Relaxed structures: In4P2AsSb

In In4P2AsSb, every In atom was replaced by B, Al or Ga. Each began in the structure of In4P2AsSb, and the atoms and the lattice relaxed within its symmetry.

In4P2AsSb (P-4m2), relaxed in r2SCAN (our DFT code):
{"group": "P-4m2", "cell": {"a": 4.328, "c": 12.224}, "sites": [["As", "1c", 0.5, 0.5, 0.5], ["In", "2g", 0, 0.5, 0.1424], ["In", "2g", 0, 0.5, 0.624], ["P", "2e", 0, 0, 0.2593], ["Sb", "1b", 0.5, 0.5, 0]]}

In4P2AsSb (P-4m2), relaxed in LDA (GPAW):
{"group": "P-4m2", "cell": {"a": 4.256, "c": 12.031}, "sites": [["As", "1c", 0.5, 0.5, 0.5], ["In", "2g", 0, 0.5, 0.1423], ["In", "2g", 0, 0.5, 0.6244], ["P", "2e", 0, 0, 0.2589], ["Sb", "1b", 0.5, 0.5, 0]]}

B4P2AsSb (P-4m2), relaxed in PBEsol (our DFT code):
{"group": "P-4m2", "cell": {"a": 3.355, "c": 9.561}, "sites": [["As", "1c", 0.5, 0.5, 0.5], ["B", "2g", 0, 0.5, 0.1483], ["B", "2g", 0, 0.5, 0.6262], ["P", "2e", 0, 0, 0.2596], ["Sb", "1b", 0.5, 0.5, 0]]}

B4P2AsSb (P-4m2), relaxed in LDA (GPAW):
{"group": "P-4m2", "cell": {"a": 3.331, "c": 9.49}, "sites": [["As", "1c", 0.5, 0.5, 0.5], ["B", "2g", 0, 0.5, 0.1477], ["B", "2g", 0, 0.5, 0.6264], ["P", "2e", 0, 0, 0.2592], ["Sb", "1b", 0.5, 0.5, 0]]}

Al4P2AsSb (P-4m2), relaxed in PBEsol (our DFT code):
{"group": "P-4m2", "cell": {"a": 4.023, "c": 11.373}, "sites": [["Al", "2g", 0, 0.5, 0.1448], ["Al", "2g", 0, 0.5, 0.6239], ["As", "1c", 0.5, 0.5, 0.5], ["P", "2e", 0, 0, 0.2606], ["Sb", "1b", 0.5, 0.5, 0]]}

Al4P2AsSb (P-4m2), relaxed in LDA (GPAW):
{"group": "P-4m2", "cell": {"a": 3.994, "c": 11.292}, "sites": [["Al", "2g", 0, 0.5, 0.1443], ["Al", "2g", 0, 0.5, 0.6239], ["As", "1c", 0.5, 0.5, 0.5], ["P", "2e", 0, 0, 0.2603], ["Sb", "1b", 0.5, 0.5, 0]]}

Ga4P2AsSb (P-4m2), relaxed in PBEsol (our DFT code):
{"group": "P-4m2", "cell": {"a": 4.003, "c": 11.312}, "sites": [["As", "1c", 0.5, 0.5, 0.5], ["Ga", "2g", 0, 0.5, 0.1436], ["Ga", "2g", 0, 0.5, 0.6245], ["P", "2e", 0, 0, 0.2594], ["Sb", "1b", 0.5, 0.5, 0]]}

Ga4P2AsSb (P-4m2), relaxed in LDA (GPAW):
{"group": "P-4m2", "cell": {"a": 3.987, "c": 11.253}, "sites": [["As", "1c", 0.5, 0.5, 0.5], ["Ga", "2g", 0, 0.5, 0.1422], ["Ga", "2g", 0, 0.5, 0.6244], ["P", "2e", 0, 0, 0.2589], ["Sb", "1b", 0.5, 0.5, 0]]}

Ga4P2AsSb (P-4m2), held on the lattice of In4P2AsSb, relaxed in r2SCAN (our DFT code):
{"group": "P-4m2", "cell": {"a": 4.327, "c": 12.227}, "sites": [["As", "1c", 0.5, 0.5, 0.5], ["Ga", "2g", 0, 0.5, 0.1416], ["Ga", "2g", 0, 0.5, 0.624], ["P", "2e", 0, 0, 0.2589], ["Sb", "1b", 0.5, 0.5, 0]]}

Ga4P2AsSb (P-4m2), held on the lattice of In4P2AsSb, relaxed in PBEsol (our DFT code):
{"group": "P-4m2", "cell": {"a": 4.307, "c": 12.178}, "sites": [["As", "1c", 0.5, 0.5, 0.5], ["Ga", "2g", 0, 0.5, 0.1418], ["Ga", "2g", 0, 0.5, 0.6243], ["P", "2e", 0, 0, 0.2588], ["Sb", "1b", 0.5, 0.5, 0]]}

Ga4P2AsSb (P-4m2), held on the lattice of In4P2AsSb, relaxed in LDA (GPAW):
{"group": "P-4m2", "cell": {"a": 4.256, "c": 12.03}, "sites": [["As", "1c", 0.5, 0.5, 0.5], ["Ga", "2g", 0, 0.5, 0.141], ["Ga", "2g", 0, 0.5, 0.6242], ["P", "2e", 0, 0, 0.2584], ["Sb", "1b", 0.5, 0.5, 0]]}
